Relaxed structures: B2NP

Films of B2NP with (11-20) faces were cut to different thicknesses. Each has the bulk's composition, and bare surfaces. Indices refer to the conventional cell of the ordered crystal (P3m1). The in-plane lattice was held at the bulk's, and all atoms relaxed.

The (11-20) surface of B2NP (P3m1), 4.3 Å film, relaxed in PBEsol (Quantum ESPRESSO):
12
Lattice="4.853 0 0 0 4.9815 0 0 0 15.8761" pbc="T T F"
P 0.678 2.41 6.178
N 3.145 4.038 6.715
B 4.577 3.969 6.662
B 2.448 2.747 6.875
P 0.646 0.067 7.938
N 3.108 1.697 7.938
B 4.677 1.812 7.938
B 2.63 4.966 7.938
B 2.448 2.747 9.001
N 3.145 4.038 9.161
B 4.577 3.969 9.214
P 0.678 2.41 9.698

The (11-20) surface of B2NP (P3m1), 5.8 Å film, relaxed in PBEsol (Quantum ESPRESSO):
16
Lattice="4.853 0 0 0 4.9815 0 0 0 17.3141" pbc="T T F"
P 0.708 2.467 5.961
B 4.601 3.878 6.727
B 2.433 2.698 6.835
N 3.144 3.993 6.864
B 2.522 0.219 7.35
N 3.144 1.556 7.371
B 4.659 1.732 7.574
P 0.628 0.062 7.915
P 0.628 2.553 9.399
B 4.659 4.223 9.74
N 3.144 4.046 9.944
B 2.522 2.71 9.964
B 2.433 0.208 10.48
N 3.144 1.502 10.451
B 4.601 1.387 10.587
P 0.708 4.958 11.353

The (11-20) surface of B2NP (P3m1), 7.2 Å film, relaxed in PBEsol (Quantum ESPRESSO):
20
Lattice="4.853 0 0 0 4.9815 0 0 0 18.7522" pbc="T T F"
P 0.686 2.4 6.116
B 4.572 3.909 6.692
N 3.146 3.982 6.892
B 2.417 2.708 6.988
P 0.635 0.06 7.846
B 4.67 1.752 7.812
N 3.08 1.677 7.98
B 2.612 4.973 7.998
P 0.606 2.54 9.376
B 2.603 2.512 9.376
N 3.081 4.229 9.376
B 4.672 4.25 9.376
N 3.08 1.677 10.772
B 2.612 4.973 10.754
P 0.635 0.06 10.906
B 4.67 1.752 10.94
B 2.417 2.708 11.764
N 3.146 3.982 11.86
B 4.572 3.909 12.06
P 0.686 2.4 12.636

The (11-20) surface of B2NP (P3m1), 8.6 Å film, relaxed in PBEsol (Quantum ESPRESSO):
24
Lattice="4.853 0 0 0 4.9815 0 0 0 20.1902" pbc="T T F"
P 0.69 2.4 6.08
B 4.572 3.887 6.713
N 3.146 3.969 6.946
B 2.411 2.691 7.005
B 4.665 1.739 7.765
P 0.628 0.051 7.863
N 3.082 1.655 7.974
B 2.607 4.978 8.025
P 0.612 2.54 9.297
B 2.598 2.52 9.428
B 4.67 4.231 9.395
N 3.076 4.209 9.458
N 3.076 1.719 10.732
B 2.598 0.029 10.763
B 4.67 1.74 10.795
P 0.612 0.049 10.893
B 2.607 2.488 12.165
N 3.082 4.146 12.216
P 0.628 2.542 12.328
B 4.665 4.229 12.425
B 2.411 0.201 13.185
N 3.146 1.478 13.244
B 4.572 1.396 13.477
P 0.69 4.891 14.11
